Magnetic moments of La2FeRh2Zn (Pnma)

The starting structure is that of CeRhZn (Pnma), with the Zn on one of its sites replaced by Fe, and Ce replaced by La.

Method
VASP relaxed the atoms and the lattice in PBE, with PBE PAW potentials (Fe_pv, Zn, Rh_pv, La), a 520 eV cutoff, Gaussian smearing of 0.1 eV and 4×6×2 k-points along the computed cell's own vectors. The spins are collinear and spin–orbit coupling is left out, so no moment has an orbital part. An atom's moment is the part within a sphere round it, so the atoms' moments needn't add up to the cell's. In a test, such moments on V to Ni lay typically 0.2 to 0.4 μB from measured ordered moments. In a test, a search of spin orders like the one below ended with antiparallel spins for three in four known antiferromagnets, and with parallel ones for seven in eight ferromagnets.

Computing times, on virtual CPUs of a shared Intel Xeon server
Method | k-points | Work | Runs | Total CPU time
PBE (VASP) | 4×6×2 | 1 cell of 24 atoms, relaxed | 8 | 24 h
A total includes any relaxation, mostly from another method's geometry, and further runs for band edges, spin states, other properties or references, whose cells and meshes can differ.

The PBE formation energy is against the pure elements, each relaxed by the same method, and has no fitted corrections. In a test on known compounds, such values lay typically 0.05 eV per atom from measured enthalpies, and over 0.18 in one case of ten. It doesn't show whether the crystal is stable against other compounds.

Results
Property | Method and value
Net spin moment of the 24-atom cell | PBE gives 0.00 μB
Formation energy | PBE gives −0.444 eV/atom
Volume | PBE gives 20.55 Å³ per atom

In PBE the state given has antiparallel spins that cancel, and no gap or one of under 0.1 eV. Its spins started with sizes of 3 μB on Fe. The crystal was first relaxed from a start with parallel spins, and two other patterns of signs were then tried at that geometry. The lower lay 22 meV per atom of Fe below the first state, so it was relaxed in its turn and is the one given. The first had parallel spins, with a net moment of 12.11 μB for this cell. An order that wasn't tried may lie lower. The relaxation kept the symmetry of the atoms and their starting spins. Any distortions of under 0.02 Å were then averaged out.

Structure
The crystal is orthorhombic (Pnma). Its 24-atom cell in extended XYZ format, in Å:
24
Lattice="7.2168 0 0 0 4.2221 0 0 0 16.1887" pbc="T T T"
Fe 4.761 1.056 10.441
Fe 6.065 3.167 2.347
Fe 2.456 3.167 5.748
Fe 1.152 1.056 13.842
Zn 7.193 3.167 7.09
Zn 3.584 3.167 1.004
Zn 0.024 1.056 9.099
Zn 3.632 1.056 15.184
Rh 1.933 3.167 14.935
Rh 5.139 3.167 5.092
Rh 1.53 3.167 3.002
Rh 2.078 1.056 11.097
Rh 1.675 1.056 6.841
Rh 5.284 1.056 1.253
Rh 5.542 3.167 9.348
Rh 5.686 1.056 13.186
La 1.16 1.056 0.941
La 2.448 3.167 9.035
La 3.668 1.056 3.609
La 4.768 1.056 7.153
La 3.549 3.167 12.58
La 0.06 1.056 4.486
La 7.157 3.167 11.703
La 6.057 3.167 15.247

Spin moments in μB, in the same order of atoms:
PBE: 2.80 −2.80 −2.80 2.80 0.01 0.01 −0.01 −0.01 0.30 −0.15 −0.15 0.15 −0.30 −0.30 0.30 0.15 0.02 −0.02 0.05 0.02 −0.05 0.05 −0.05 −0.02